Computed properties of Zn3PdGa3Sn2 (P-62m)

Zn3PdGa3Sn2 was built from Mg3PdGa3Ge2 (P-62m) by replacing Ge by Sn, then replacing Mg by Zn.

Structure relaxed by PBEsol in the program GPAW. Relaxed separately: the machine-learned potential PET-MAD-S 1.6 and r2SCAN (VASP).

Computing times, on virtual CPUs of a shared Intel Xeon server
Method | k-points | One run
PBEsol (GPAW) | 5×5×8 | 1.7 min on 2 CPUs
mBEEF (VASP) | 5×5×8 | not given
r2SCAN (VASP) | 5×5×8 | not given
PET-MAD-S 1.6 | n/a | under 1 s on 1 CPU
One run is the wall time to compute the 9-atom cell from scratch, at fixed geometry with those k-points, plus any analysis of its bands, orbitals and charges, which differs between methods.

The cell's proportions changed by 24% as it relaxed. A machine-learned potential finds that this structure, once disturbed, distorts and gains at least 42 meV per atom. In a related crystal, the density of states at E_F still moved on a denser k-mesh. The density of states is a broadened average over interpolated bands, and can be 20% or more from the value at the Fermi level itself.

{"space_group": "P-62m (No. 189)", "abc_angstrom": [7.512, 7.512, 3.401], "angles": [90, 90, 120], "sites": [["Zn", "3f", 0, 0.3517, 0], ["Ga", "3g", 0, 0.7432, 0.5], ["Sn", "2d", 0.3333, 0.6667, 0.5], ["Pd", "1a", 0, 0, 0]]}

Property | PBEsol | PET-MAD-S 1.6 | r2SCAN
Formation energy (eV/atom) | −0.071 | 0.000 | 0.004
Volume per atom (Å³) | 18.47 | 19.04 | 18.99
Density of states at E_F (states/eV per atom) | 0.38 | n/a | 0.37

It has no band gap in PBEsol.

At 0 K, PET-MAD-S 1.6 finds almost no stiffness against one strain.